Crystal record: PdSnS (Pca21)

The starting structure is a calculated one from the Open Quantum Materials Database.

Method
PBEsol: plane-wave DFT (our DFT code), gave the structure
HSE06: hybrid DFT (VASP), at the PBEsol geometry
PET-MAD-S 1.6: machine-learned potential, relaxed for itself
r2SCAN: meta-GGA DFT (VASP), relaxed for itself

Computing times, on virtual CPUs of a shared AMD EPYC server
Method | k-points | One run
PBEsol (our DFT code) | 4×4×4 | 53 s on 1 CPU
r2SCAN (VASP) | 4×4×4 | not given
SCAN+rVV10 (VASP) | 4×4×4 | not given
HISS (our DFT code) | 2×2×2 | 48 s on 1 CPU
HSE06 (VASP) | 2×2×2 | not given
PET-MAD-S 1.6 | n/a | under 1 s on 1 CPU
One run is the wall time to compute the 12-atom cell from scratch, at fixed geometry with those k-points, plus any analysis of its bands, orbitals and charges, which differs between methods.

The formation energy's elemental references include the S8 molecule.

Structure
data_PdSnS
_symmetry_space_group_name_H-M 'Pca21'
_symmetry_Int_Tables_number 29
_cell_length_a 6.123
_cell_length_b 6.116
_cell_length_c 6.092
_cell_angle_alpha 90
_cell_angle_beta 90
_cell_angle_gamma 90
loop_
_atom_site_label
_atom_site_fract_x
_atom_site_fract_y
_atom_site_fract_z
S1 0.1234 0.1284 0.3738
Pd1 0.4898 0.2295 0.5
Sn1 0.1159 0.6342 0.1109

Properties
Band gap (eV): PBEsol gives 0.07, HSE06 gives 0.37, r2SCAN gives 0.27
Formation energy (eV/atom): PBEsol gives −0.573, PET-MAD-S 1.6 gives −0.548, r2SCAN gives −0.550
Volume per atom (Å³): PBEsol gives 19.01, PET-MAD-S 1.6 gives 19.63, r2SCAN gives 19.62
Bulk modulus (GPa): PBEsol gives 112, PET-MAD-S 1.6 gives 99, r2SCAN gives 104
Shear modulus (GPa): PBEsol gives 49, PET-MAD-S 1.6 gives 46, r2SCAN gives 51
Debye temperature from elasticity (K): PBEsol gives 321, PET-MAD-S 1.6 gives 310, r2SCAN gives 325
Highest TO phonon at Γ (cm⁻¹): PBEsol gives 314, PET-MAD-S 1.6 gives 303, r2SCAN gives 318

Stability
At 0 K, PBEsol finds no imaginary vibration at the zone centre.